Crystal record: PdNiAl3 (P3m1)

The starting structure is that of Al3Ni2 (P-3m1), with half of the Ni replaced by Pd in one ordered arrangement.

Method
We optimised the atoms and lattice with plane-wave LDA in VASP, keeping the symmetry. For comparison we relaxed it with the machine-learned potential PET-OMat-S.

Computing times, on virtual CPUs of a shared server
Method | k-points | One run
LDA (VASP) | 10×10×7 | 50 s on 1 CPU
PET-OMat-S | n/a | under 1 s on 1 CPU
One run is the wall time to compute the 5-atom cell from scratch, at fixed geometry with those k-points, plus any analysis of its bands, orbitals and charges, which differs between methods.

The density of states is a broadened average over interpolated bands, and can be 20% or more from the value at the Fermi level itself. The properties listed below are for a state with no moment on Ni.

Structure
data_PdNiAl3
_symmetry_space_group_name_H-M 'P3m1'
_symmetry_Int_Tables_number 156
_cell_length_a 4.067
_cell_length_b 4.067
_cell_length_c 5.001
_cell_angle_alpha 90
_cell_angle_beta 90
_cell_angle_gamma 120
loop_
_atom_site_label
_atom_site_fract_x
_atom_site_fract_y
_atom_site_fract_z
Al1 0 0 0.9726
Al2 0.3333 0.6667 0.6548
Al3 0.6667 0.3333 0.3643
Ni1 0.6667 0.3333 0.8521
Pd1 0.3333 0.6667 0.1562

Stability
At 0 K, LDA finds no imaginary vibration at the zone centre.

Properties
Property | LDA | PET-OMat-S
Formation energy (eV/atom) | −0.724 | −0.678
Volume per atom (Å³) | 14.33 | 15.02
Bulk modulus (GPa) | 149 | 127
Density of states at E_F (states/eV per atom) | 0.24 | n/a
Shear modulus (GPa) | 81 | 71
Highest phonon at Γ (cm⁻¹) | 378 | 358

It has no band gap in LDA. The force field EAM disagrees on the volume per atom, giving 16.45 Å³.